Relaxed structures: Si2CGe

One point defect at a time was put into Si2CGe: Si vacancy (4-fold site); Ge-on-Si antisite (4-fold site). The perfect cell has 32 atoms. Its lattice was held, and the atoms relaxed.

Si2CGe (P63mc), relaxed in PBE (VASP):
{"group": "P6_3mc", "cell": {"a": 3.465, "c": 11.89}, "sites": [["C", "2a", 0, 0, 0.4985], ["Ge", "2b", "1/3", "2/3", 0.2445], ["Si", "2a", 0, 0, 0.3377], ["Si", "2b", "1/3", "2/3", 0.0433]]}

A neutral Si vacancy (4-fold site) in Si2CGe (P63mc), 32-atom cell, relaxed in PBE (VASP):
{"group": "P3m1", "cell": {"a": 6.93, "c": 11.89}, "sites": [["C", "1a", 0, 0, 0.5086], ["C", "1a", 0, 0, 0.9944], ["C", "3d", 0.0007, 0.5004, 0.0002], ["C", "3d", 0.5025, 0.0049, 0.4942], ["Ge", "1b", "1/3", "2/3", 0.2485], ["Ge", "1c", "2/3", "1/3", 0.7454], ["Ge", "3d", 0.1687, 0.3373, 0.7408], ["Ge", "3d", 0.2689, 0.1344, 0.2513], ["Si", "1a", 0, 0, 0.8349], ["Si", "1b", "1/3", "2/3", 0.0466], ["Si", "1c", "2/3", "1/3", 0.5407], ["Si", "3d", 0.0028, 0.5014, 0.8403], ["Si", "3d", 0.1596, 0.3192, 0.5366], ["Si", "3d", 0.3311, 0.1656, 0.0484], ["Si", "3d", 0.507, 0.0141, 0.3332]]}

A neutral Ge-on-Si antisite (4-fold site) in Si2CGe (P63mc), 32-atom cell, relaxed in PBE (VASP):
{"group": "P3m1", "cell": {"a": 6.93, "c": 11.89}, "sites": [["C", "1a", 0, 0, 0.5035], ["C", "1a", 0, 0, 0.9989], ["C", "3d", 0.5001, 0.0002, 0.9981], ["C", "3d", 0.5003, 0.0005, 0.499], ["Ge", "1a", 0, 0, 0.3343], ["Ge", "1b", "1/3", "2/3", 0.244], ["Ge", "1c", "2/3", "1/3", 0.7444], ["Ge", "3d", 0.1667, 0.3335, 0.7451], ["Ge", "3d", 0.3438, 0.1719, 0.2425], ["Si", "1a", 0, 0, 0.8382], ["Si", "1b", "1/3", "2/3", 0.0425], ["Si", "1c", "2/3", "1/3", 0.5435], ["Si", "3d", 0.002, 0.501, 0.3384], ["Si", "3d", 0.1661, 0.3322, 0.5446], ["Si", "3d", 0.3344, 0.1672, 0.0423], ["Si", "3d", 0.5001, 0.0002, 0.8377]]}
